Crystal record: Fe6Co2Pt3Ni (Amm2)

The starting structure is that of CoFe (Pm-3m), with 1/2 of the Co replaced by Pt and 1/6 of the Co replaced by Ni in one ordered arrangement.

How was it computed?
Structure relaxed by PBEsol in the program VASP. Relaxed separately: the machine-learned potential SevenNet-l3i5.

Computing times, on virtual CPUs of a shared Intel Xeon server
Method | k-points | One run
PBEsol (VASP) | 9×6×6 | 3.6 min on 16 CPUs
SevenNet-l3i5 | n/a | under 1 s on 1 CPU
One run is the wall time to compute the 12-atom cell from scratch, at fixed geometry with those k-points, plus any analysis of its bands, orbitals and charges, which differs between methods.

The density of states is a broadened average over interpolated bands, and can be 20% or more from the value at the Fermi level itself. The spins were started parallel, and another order may lie lower. The k-mesh alone can make changes of about 3% in the density of states, so its trend here is hardly resolved.

Where are the atoms?
The crystal is orthorhombic, Amm2 (No. 38), with a = 3.548 Å, b = 5.247 Å, c = 15.659 Å. Its sites are Fe 4d (0, 0.242, 0.2537), 4d (0, 0.240, 0.0891), 4d (0, 0.251, 0.4071); Co 2b (1/2, 0, 0.1715), 2b (1/2, 0, 0.8321); Ni 2b (1/2, 0, 0.3308); Pt 2b (1/2, 0, 0.6707), 2b (1/2, 0, 0.9989), 2b (1/2, 0, 0.4962).

What is known of its stability?
At 0 K, SevenNet-l3i5 finds no imaginary vibration in a supercell of 24 atoms.

What does the calculation predict?
Formation energy (eV/atom): PBEsol gives −0.083, SevenNet-l3i5 gives −0.192
Spin moment per atom (μB): PBEsol gives 1.72
Volume per atom (Å³): PBEsol gives 12.15, SevenNet-l3i5 gives 12.70
Bulk modulus (GPa): SevenNet-l3i5 gives 195
Density of states within 0.4 eV of E_F (states/eV per atom): PBEsol gives 1.04

It has no band gap in PBEsol, and the states at the Fermi level are mainly Fe d and Co d.